CoPd2Se4 (C2/m)

CoPd2Se4 was modelled from Pd3Se4 (C2/m) by replacing 33.3% of the Pd by Co in an ordered pattern.

How was it computed?
The geometry is from r2SCAN (our DFT code, 500 eV cutoff) under symmetry constraints. Values from PBEsol (our DFT code) and the machine-learned potential PET-OMat-S follow a separate relaxation.

Computing times, on virtual CPUs of a shared AMD EPYC server
Method | k-points | One run
r2SCAN (our DFT code) | 9×6×9 | 2.3 min on 1 CPU
PBEsol (our DFT code) | 9×6×9 | 68 s on 1 CPU
r2SCAN+SOC (VASP) | 9×6×9 | not given
SCAN (VASP) | 9×6×9 | not given
PET-OMat-S | n/a | under 1 s on 1 CPU
PBEsol+DMFT (w2dynamics) | 10×6×10 | not given
One run is the wall time to compute the 7-atom cell from scratch, at fixed geometry with those k-points, plus any analysis of its bands, orbitals and charges, which differs between methods. DMFT's k-points and times are for primitive cells, which can have fewer atoms, and one run covers its bands and all the iterations of its loop.

The properties listed below are for a state with no moment on Co. The density of states is a broadened average over interpolated bands, and can be 20% or more from the value at the Fermi level itself.

Where are the atoms?
data_CoPd2Se4
_symmetry_space_group_name_H-M 'C2/m'
_symmetry_Int_Tables_number 12
_cell_length_a 12.372
_cell_length_b 3.654
_cell_length_c 6.369
_cell_angle_alpha 90
_cell_angle_beta 118.48
_cell_angle_gamma 90
loop_
_atom_site_label
_atom_site_fract_x
_atom_site_fract_y
_atom_site_fract_z
Se1 0.1018 0 0.43
Se2 0.3748 0 0.0245
Co1 0 0 0
Pd1 0.2672 0 0.2983

What does the calculation predict?
Property | Method and value
Formation energy (eV/atom) | r2SCAN gives −0.272, PBEsol gives −0.304, PET-OMat-S gives −0.267
Volume per atom (Å³) | r2SCAN gives 18.08, PBEsol gives 17.38, PET-OMat-S gives 18.33
Bulk modulus (GPa) | r2SCAN gives 99, PBEsol gives 114, PET-OMat-S gives 91
Density of states within 0.4 eV of E_F (states/eV per atom) | r2SCAN gives 0.55, PBEsol gives 0.64
Shear modulus (GPa) | r2SCAN gives 31, PBEsol gives 31, PET-OMat-S gives 27

It has no band gap in r2SCAN, and the states at the Fermi level are mainly Se p, Pd d and Co d. Dynamical mean-field theory (PBEsol+DMFT in w2dynamics; U = 7.3 eV and J = 0.88 eV on Co d; U = 5.1 eV and J = 0.7 eV on Pd d; a static U of 3 eV on Se p) describes the paramagnet at 600 K. Such results depend on U and J, and some true Mott insulators stay metals. The paramagnet is a Fermi liquid. It has a mass enhancement of 1.2 and no large unscreened d moment.

What is known of its stability?
At 0 K, PBEsol finds no imaginary vibration at the zone centre. Its r2SCAN energy of mixing from Pd3Se4 and Co3Se4 in the C2/m structure is +43 meV/atom.